Crystal record: La2Ag4MgIn (P4/mmm)

La2Ag4MgIn was modelled from LaAg2In (Fm-3m) by replacing 50% of the In by Mg in an ordered pattern.

r2SCAN: meta-GGA DFT (our DFT code), gave the structure
PET-MAD-S 1.6: machine-learned potential, relaxed for itself

Computing times, on virtual CPUs of a shared Intel Xeon (Granite Rapids) server
Method | k-points | One run
r2SCAN (our DFT code) | 7×7×5 | 39 s on 1 CPU
r2SCAN (VASP) | 7×7×5 | not given
r2SCAN+rVV10 (VASP) | 7×7×5 | not given
PET-MAD-S 1.6 | n/a | under 1 s on 1 CPU
One run is the wall time to compute the 8-atom cell from scratch, at fixed geometry with those k-points, plus any analysis of its bands, orbitals and charges, which differs between methods.

A machine-learned potential finds that this structure, once disturbed, distorts and gains at least 11 meV per atom. The density of states is a broadened average over interpolated bands, and can be 20% or more from the value at the Fermi level itself.

data_La2Ag4MgIn
_symmetry_space_group_name_H-M 'P4/mmm'
_symmetry_Int_Tables_number 123
_cell_length_a 5.076
_cell_length_b 5.076
_cell_length_c 7.306
_cell_angle_alpha 90
_cell_angle_beta 90
_cell_angle_gamma 90
loop_
_atom_site_label
_atom_site_fract_x
_atom_site_fract_y
_atom_site_fract_z
Ag1 0 0.5 0.2463
Mg1 0 0 0
In1 0.5 0.5 0.5
La1 0 0 0.5
La2 0.5 0.5 0

At 0 K, PET-MAD-S 1.6 finds a vibration that is very soft or unstable.

Method | Formation energy (eV/atom) | Volume per atom (Å³) | Bulk modulus (GPa) | Density of states at E_F (states/eV per atom)
r2SCAN | −0.322 | 23.53 | n/a | 0.68
PET-MAD-S 1.6 | −0.330 | 23.47 | 61 | n/a

It has no band gap in r2SCAN.